Crystal record: Pd4InGe (P-6m2)

This crystal was derived from Cu4InGe (P-6m2; itself made from Ni2In by substitution) by replacing Cu by Pd.

Method
VASP relaxed the cell in PBE, with PBE PAW potentials (Ge_d, Pd, In_d), a 520 eV cutoff, Gaussian smearing of 0.1 eV. A copy was also relaxed with the machine-learned potential PET-MAD-S 1.6.

Computing times, on virtual CPUs of a shared server
Method | k-points | One run
PBE (VASP) | 10×10×7 | 2.2 min on 1 CPU
PET-MAD-S 1.6 | n/a | under 1 s on 1 CPU
One run is the wall time to compute the 6-atom cell from scratch, at fixed geometry with those k-points, plus any analysis of its bands, orbitals and charges, which differs between methods.

A machine-learned potential finds that this structure, once disturbed, distorts and gains at least 66 meV per atom. The density of states is a broadened average over interpolated bands, and can be 20% or more from the value at the Fermi level itself.

Properties
Property | PBE | PET-MAD-S 1.6
Formation energy (eV/atom) | −0.416 | −0.444
Volume per atom (Å³) | 16.24 | 15.84
Density of states at E_F (states/eV per atom) | 0.46 | n/a

It has no band gap in PBE.

Stability
At 0 K, PET-MAD-S 1.6 finds it unstable, with imaginary vibration at the zone centre (down to 42i cm⁻¹).

Structure
Hexagonal, P-6m2 (No. 187), with a = 4.472 Å, c = 5.625 Å
Pd 2g (0, 0, 0.246), 1f (2/3, 1/3, 1/2), 1c (1/3, 2/3, 0)
Ge 1e (2/3, 1/3, 0)
In 1d (1/3, 2/3, 1/2)